Relaxed structures: TaV2N

In TaV2N, every Ta atom was replaced by Nb, Mo or W. Each began in the structure of TaV2N, and the atoms and the lattice relaxed within its symmetry.

TaV2N (C2/m), relaxed in r2SCAN+SOC:
{"group": "C2/m", "cell": {"a": 7.957, "b": 4.394, "c": 2.838, "beta": 96.35}, "sites": [["N", "2b", 0, 0.5, 0], ["Ta", "2a", 0, 0, 0], ["V", "4i", 0.1739, 0.5, 0.5676]]}

NbV2N (C2/m), relaxed in PBEsol:
{"group": "C2/m", "cell": {"a": 7.929, "b": 4.391, "c": 2.813, "beta": 96.88}, "sites": [["N", "2b", 0, 0.5, 0], ["Nb", "2a", 0, 0, 0], ["V", "4i", 0.1734, 0.5, 0.5711]]}

NbV2N (C2/m), relaxed in r2SCAN+SOC:
{"group": "C2/m", "cell": {"a": 7.959, "b": 4.436, "c": 2.83, "beta": 96.6}, "sites": [["N", "2b", 0, 0.5, 0], ["Nb", "2a", 0, 0, 0], ["V", "4i", 0.1736, 0.5, 0.5689]]}

MoV2N (C2/m), relaxed in PBEsol:
{"group": "C2/m", "cell": {"a": 7.851, "b": 4.278, "c": 2.784, "beta": 98.21}, "sites": [["Mo", "2a", 0, 0, 0], ["N", "2b", 0, 0.5, 0], ["V", "4i", 0.1751, 0.5, 0.5825]]}

MoV2N (C2/m), relaxed in r2SCAN+SOC:
{"group": "C2/m", "cell": {"a": 7.886, "b": 4.322, "c": 2.794, "beta": 98.0}, "sites": [["Mo", "2a", 0, 0, 0], ["N", "2b", 0, 0.5, 0], ["V", "4i", 0.1752, 0.5, 0.5809]]}

WV2N (C2/m), relaxed in PBEsol:
{"group": "C2/m", "cell": {"a": 7.896, "b": 4.261, "c": 2.781, "beta": 97.79}, "sites": [["N", "2b", 0, 0.5, 0], ["V", "4i", 0.1756, 0.5, 0.5808], ["W", "2a", 0, 0, 0]]}

WV2N (C2/m), relaxed in r2SCAN+SOC:
{"group": "C2/m", "cell": {"a": 7.942, "b": 4.293, "c": 2.788, "beta": 97.67}, "sites": [["N", "2b", 0, 0.5, 0], ["V", "4i", 0.176, 0.5, 0.5805], ["W", "2a", 0, 0, 0]]}
